Triclinic AgNi3In from first principles

This crystal was built from AgCu3In (P-1) by replacing Cu by Ni.

How was it computed?
The geometry is from PBEsol (VASP, 500 eV cutoff) under symmetry constraints. Single-point runs followed with r2SCAN (VASP). Values from the machine-learned potential PET-OMat-S follow a separate relaxation.

Computing times, on virtual CPUs of a shared Intel Xeon server
Method | k-points | One run
PBEsol (VASP) | 6×7×5 | 3.6 min on 12 CPUs
r2SCAN (VASP) | 6×7×5 | 10 min on 16 CPUs
PET-OMat-S | n/a | under 1 s on 1 CPU
One run is the wall time to compute the 10-atom cell from scratch, at fixed geometry with those k-points, plus any analysis of its bands, orbitals and charges, which differs between methods.

The relaxed crystal lies within 0.1 Å of the higher symmetry C2/m. In a test of crystals so near a higher symmetry, about one in twenty had stopped over 1 meV per atom short of its minimum. In a related crystal, the density of states at E_F still moved on a denser k-mesh. The density of states is a broadened average over interpolated bands, and can be 20% or more from the value at the Fermi level itself. The spins were started parallel, and another order may lie lower.

Where are the atoms?
{"space_group": "P-1 (No. 2)", "abc_angstrom": [4.667, 4.899, 6.598], "angles": [68.33, 77.65, 89.91], "sites": [["Ni", "1a", 0, 0, 0], ["Ni", "1d", 0.5, 0, 0], ["Ni", "2i", 0.1604, 0.5978, 0.2997], ["Ni", "2i", 0.1595, 0.1038, 0.3], ["Ag", "2i", 0.7144, 0.4398, 0.1202], ["In", "2i", 0.3634, 0.1946, 0.6114]]}

What is known of its stability?
At 0 K, PET-OMat-S finds no imaginary vibration in a supercell of 80 atoms. In PBEsol it is unstable against its elements.

What does the calculation predict?
Property | PBEsol | PET-OMat-S | r2SCAN
Formation energy (eV/atom) | 0.056 | 0.061 | n/a
Spin moment per atom (μB) | 0.08 | n/a | 0.20
Volume per atom (Å³) | 13.64 | 14.25 | n/a
Bulk modulus (GPa) | n/a | 125 | n/a
Density of states at E_F (states/eV per atom) | 1.01 | n/a | 0.75

It has no band gap in PBEsol, and the states at the Fermi level are mainly Ni d.